Crystal record: Co2Sn3 (C2/m)

This crystal was built from Au2Sn3 (P63/mmc; itself a constructed crystal) by replacing Au by Co, then relaxing it anew from a structure of space group C2/m.

Method
Structure relaxed by r2SCAN in the program VASP. Also run on that structure: BEEF-vdW (VASP). Relaxed separately: PBEsol (VASP) and the machine-learned potential PET-OMat-S.

Computing times, on virtual CPUs of a shared AMD EPYC server
Method | k-points | One run
r2SCAN (VASP) | 8×8×4 | not given
r2SCAN (GPAW) | 8×8×4 | 51 min on 8 CPUs
PBEsol (VASP) | 8×8×4 | not given
BEEF-vdW (VASP) | 8×8×4 | not given
PET-OMat-S | n/a | under 1 s on 1 CPU
One run is the wall time to compute the 15-atom cell from scratch, at fixed geometry with those k-points, plus any analysis of its bands, orbitals and charges, which differs between methods.

The cell's proportions changed by 23% as it relaxed. The properties listed below are for a state with no moment on Co. BEEF-vdW is a GGA with nonlocal correlation for dispersion forces, fitted with surface chemistry in mind. The density of states is a broadened average over interpolated bands, and can be 20% or more from the value at the Fermi level itself.

Structure
The crystal is monoclinic, C2/m (No. 12), with a = 17.357 Å, b = 3.998 Å, c = 8.353 Å, β = 102.8°. Its sites are Sn 2a (0, 0, 0), 4i (0.0593, 0, 0.673), 4i (0.2792, 0, 0.389), 4i (0.3076, 0, 0.052), 4i (0.5986, 0, 0.261); Co 4i (0.1399, 0, 0.453), 4i (0.1643, 0, 0.127), 4i (0.4490, 0, 0.112).

Properties
Method | Formation energy (eV/atom) | Volume per atom (Å³) | Bulk modulus (GPa) | Density of states within 0.4 eV of E_F (states/eV per atom)
r2SCAN | 0.207 | 18.84 | n/a | 0.60
PBEsol | 0.002 | 18.51 | n/a | 0.65
PET-OMat-S | 0.059 | 19.46 | 88 | n/a
BEEF-vdW | n/a | n/a | n/a | 0.66

It has no band gap in r2SCAN, and the states at the Fermi level are mainly Co d.

Stability
At 0 K, PET-OMat-S finds no imaginary vibration in a supercell of 30 atoms. In r2SCAN another structure, of space group P63/mmc, lies 102 meV/atom lower.